Relaxed structures: In3GaN3As

One point defect at a time was put into In3GaN3As: N vacancy (next to 3 Ga and 1 In); N vacancy (next to 4 In); Ga vacancy. The perfect cell has 32 atoms. Its lattice was held, and the atoms relaxed.

In3GaN3As (P3m1), relaxed in r2SCAN (VASP):
{"group": "P3m1", "cell": {"a": 3.612, "c": 12.148}, "sites": [["As", "1c", "2/3", "1/3", 0.3266], ["Ga", "1a", 0, 0, 0.7564], ["In", "1a", 0, 0, 0.2093], ["In", "1c", "2/3", "1/3", 0.5459], ["In", "1c", "2/3", "1/3", 0.9764], ["N", "1a", 0, 0, 0.033], ["N", "1a", 0, 0, 0.5963], ["N", "1c", "2/3", "1/3", 0.7962]]}

In3GaN3As (P3m1), relaxed in PBEsol (VASP):
{"group": "P3m1", "cell": {"a": 3.574, "c": 12.258}, "sites": [["As", "1c", "2/3", "1/3", 0.3273], ["Ga", "1a", 0, 0, 0.7564], ["In", "1a", 0, 0, 0.2078], ["In", "1c", "2/3", "1/3", 0.5448], ["In", "1c", "2/3", "1/3", 0.9756], ["N", "1a", 0, 0, 0.0335], ["N", "1a", 0, 0, 0.5975], ["N", "1c", "2/3", "1/3", 0.7971]]}

A neutral N vacancy (next to 3 Ga and 1 In) in In3GaN3As (P3m1), 32-atom cell, relaxed in r2SCAN (VASP):
{"group": "P3m1", "cell": {"a": 7.223, "c": 12.148}, "sites": [["As", "1a", 0, 0, 0.6683], ["As", "3d", 0.0069, 0.5035, 0.6759], ["Ga", "1c", "2/3", "1/3", 0.2435], ["Ga", "3d", 0.1794, 0.3588, 0.2383], ["In", "1a", 0, 0, 0.0604], ["In", "1a", 0, 0, 0.4484], ["In", "1c", "2/3", "1/3", 0.7878], ["In", "3d", 0.001, 0.5005, 0.0201], ["In", "3d", 0.1619, 0.3237, 0.7942], ["In", "3d", 0.5002, 0.0004, 0.4557], ["N", "1c", "2/3", "1/3", 0.4035], ["N", "1c", "2/3", "1/3", 0.9652], ["N", "3d", 0.0016, 0.5008, 0.2007], ["N", "3d", 0.1625, 0.325, 0.9698], ["N", "3d", 0.1677, 0.3353, 0.3985]]}

A neutral N vacancy (next to 3 Ga and 1 In) in In3GaN3As (P3m1), 32-atom cell, relaxed in PBEsol (VASP):
{"group": "P3m1", "cell": {"a": 7.149, "c": 12.258}, "sites": [["As", "1b", "1/3", "2/3", 0.6666], ["As", "3d", 0.3498, 0.1749, 0.6746], ["Ga", "1a", 0, 0, 0.243], ["Ga", "3d", 0.5119, 0.0239, 0.2373], ["In", "1a", 0, 0, 0.7864], ["In", "1b", "1/3", "2/3", 0.0632], ["In", "1b", "1/3", "2/3", 0.4461], ["In", "3d", 0.0135, 0.5067, 0.7991], ["In", "3d", 0.3327, 0.1663, 0.0213], ["In", "3d", 0.3333, 0.1666, 0.4547], ["N", "1a", 0, 0, 0.4025], ["N", "1a", 0, 0, 0.962], ["N", "3d", 0.0105, 0.5052, 0.9721], ["N", "3d", 0.333, 0.1665, 0.2], ["N", "3d", 0.5009, 0.0019, 0.3965]]}

A neutral N vacancy (next to 4 In) in In3GaN3As (P3m1), 32-atom cell, spin-polarized, relaxed in r2SCAN (VASP):
{"group": "P3m1", "cell": {"a": 7.223, "c": 12.148}, "sites": [["As", "1b", "1/3", "2/3", 0.6734], ["As", "3d", 0.2836, 0.1418, 0.6792], ["Ga", "1a", 0, 0, 0.2415], ["Ga", "3d", 0.002, 0.501, 0.2417], ["In", "1a", 0, 0, 0.8523], ["In", "1b", "1/3", "2/3", 0.0179], ["In", "1b", "1/3", "2/3", 0.4545], ["In", "3d", 0.3332, 0.1666, 0.4558], ["In", "3d", 0.3367, 0.1684, 0.0192], ["In", "3d", 0.5066, 0.0133, 0.7843], ["N", "1a", 0, 0, 0.4012], ["N", "1b", "1/3", "2/3", 0.1998], ["N", "3d", 0.0003, 0.5001, 0.9619], ["N", "3d", 0.3332, 0.1666, 0.1997], ["N", "3d", 0.5001, 0.0003, 0.4023]]}

A neutral N vacancy (next to 4 In) in In3GaN3As (P3m1), 32-atom cell, spin-polarized, relaxed in PBEsol (VASP):
{"group": "P3m1", "cell": {"a": 7.149, "c": 12.258}, "sites": [["As", "1b", "1/3", "2/3", 0.6831], ["As", "3d", 0.2472, 0.1236, 0.6639], ["Ga", "1a", 0, 0, 0.2379], ["Ga", "3d", 0.0058, 0.5029, 0.2419], ["In", "1a", 0, 0, 0.8665], ["In", "1b", "1/3", "2/3", 0.0165], ["In", "1b", "1/3", "2/3", 0.4608], ["In", "3d", 0.3326, 0.1663, 0.4476], ["In", "3d", 0.3348, 0.1674, 0.0267], ["In", "3d", 0.5189, 0.0378, 0.7895], ["N", "1a", 0, 0, 0.3943], ["N", "1b", "1/3", "2/3", 0.197], ["N", "3d", 0.0051, 0.5026, 0.4002], ["N", "3d", 0.3377, 0.1688, 0.2041], ["N", "3d", 0.5012, 0.0024, 0.9649]]}

A neutral Ga vacancy in In3GaN3As (P3m1), 32-atom cell, spin-polarized, relaxed in r2SCAN (VASP):
{"group": "P3m1", "cell": {"a": 7.223, "c": 12.148}, "sites": [["As", "1b", "1/3", "2/3", 0.6789], ["As", "3d", 0.3313, 0.1656, 0.6683], ["Ga", "3d", 0.5028, 0.0055, 0.2378], ["In", "1a", 0, 0, 0.7996], ["In", "1b", "1/3", "2/3", 0.025], ["In", "1b", "1/3", "2/3", 0.4477], ["In", "3d", 0.3171, 0.1585, 0.4071], ["In", "3d", 0.3279, 0.164, 0.0389], ["In", "3d", 0.5063, 0.0127, 0.8007], ["N", "1a", 0, 0, 0.4553], ["N", "1a", 0, 0, 0.9741], ["N", "1b", "1/3", "2/3", 0.2008], ["N", "3d", 0.0059, 0.5029, 0.3998], ["N", "3d", 0.3665, 0.1832, 0.2113], ["N", "3d", 0.5016, 0.0031, 0.9746]]}

A neutral Ga vacancy in In3GaN3As (P3m1), 32-atom cell, spin-polarized, relaxed in PBEsol (VASP):
{"group": "P3m1", "cell": {"a": 7.149, "c": 12.258}, "sites": [["As", "1c", "2/3", "1/3", 0.6793], ["As", "3d", 0.1701, 0.3402, 0.6668], ["Ga", "3d", 0.3307, 0.1653, 0.237], ["In", "1b", "1/3", "2/3", 0.8031], ["In", "1c", "2/3", "1/3", 0.0239], ["In", "1c", "2/3", "1/3", 0.4515], ["In", "3d", 0.1692, 0.3383, 0.04], ["In", "3d", 0.1754, 0.3507, 0.4053], ["In", "3d", 0.3165, 0.1583, 0.8019], ["N", "1b", "1/3", "2/3", 0.4618], ["N", "1b", "1/3", "2/3", 0.975], ["N", "1c", "2/3", "1/3", 0.1984], ["N", "3d", 0.1517, 0.3033, 0.2114], ["N", "3d", 0.3289, 0.1645, 0.9742], ["N", "3d", 0.3407, 0.1704, 0.398]]}
